Relaxed structures: Cd2P3I

Films of Cd2P3I with (001) faces were cut to different thicknesses. Each has the bulk's composition, and bare surfaces. Indices refer to the conventional cell of the ordered crystal (C2/c). The in-plane lattice was held at the bulk's, and all atoms relaxed.

The (001) surface of Cd2P3I (C2/c), 3.7 Å film, relaxed in PBEsol (Quantum ESPRESSO):
6
Lattice="6.1898 -0.0003 0 -0.7362 6.1459 0 0 0 16.1527" pbc="T T F"
P 0.647 0.586 6.923
Cd 3.825 5.956 7.593
I 4.207 3.026 8.076
P 1.36 5.553 8.076
Cd 1.252 3.058 8.56
P 0.753 0.705 9.23

The (001) surface of Cd2P3I (C2/c), 7.4 Å film, relaxed in PBEsol (Quantum ESPRESSO):
12
Lattice="6.1898 -0.0003 0 -0.7362 6.1459 0 0 0 19.837" pbc="T T F"
P 0.542 0.83 6.92
I 3.98 3.181 7.701
Cd 0.842 3.17 7.795
P 1.187 5.679 8.013
Cd 4.537 0.026 8.125
P -0.187 6.02 9.707
P 1.128 2.016 10.13
Cd 3.33 1.864 11.712
P -0.246 2.357 11.824
Cd 0.099 4.866 12.042
I 3.15 4.854 12.136
P 1.135 1.06 12.917

The (001) surface of Cd2P3I (C2/c), 11.1 Å film, relaxed in PBEsol (Quantum ESPRESSO):
18
Lattice="6.1898 -0.0003 0 -0.7362 6.1459 0 0 0 23.5213" pbc="T T F"
P 0.627 0.638 6.68
Cd 0.971 2.997 7.736
Cd 4.575 0.086 7.937
P 1.242 5.593 7.929
I 4.113 3.124 8.077
P -0.107 6.074 9.628
P 1.242 1.923 10.186
Cd 3.466 1.794 11.494
P -0.23 2.315 11.761
I 2.979 4.961 11.761
Cd -0.009 4.854 12.027
P 0.335 0.901 13.335
P 2.243 1.746 13.894
I 4.937 4.053 15.444
P 2.881 0.465 15.593
Cd 1.818 3.955 15.584
Cd 5.426 1.042 15.785
P 1.537 1.664 16.842

The (001) surface of Cd2P3I (C2/c), 14.7 Å film, relaxed in PBEsol (Quantum ESPRESSO):
24
Lattice="6.1898 -0.0003 0 -0.7362 6.1459 0 0 0 27.2056" pbc="T T F"
P 0.532 0.734 6.74
Cd 0.886 3.083 7.774
Cd 4.487 0.137 7.982
I 4.018 3.189 7.951
P 1.156 5.66 7.954
P -0.203 6.124 9.643
P 1.157 1.999 10.193
Cd 3.389 1.877 11.475
I 2.957 5.044 11.726
P 5.883 2.387 11.778
Cd -0.014 4.925 12.02
P 0.306 0.963 13.35
P 2.21 1.872 13.855
Cd 1.794 4.056 15.186
P 2.823 0.448 15.428
I 5.013 3.937 15.479
Cd 5.317 0.958 15.731
P 1.359 0.836 17.013
P 1.983 2.857 17.563
Cd 4.219 2.698 19.224
P 0.623 3.321 19.251
I 3.952 5.792 19.254
Cd 0.894 5.898 19.431
P 1.984 2.101 20.466
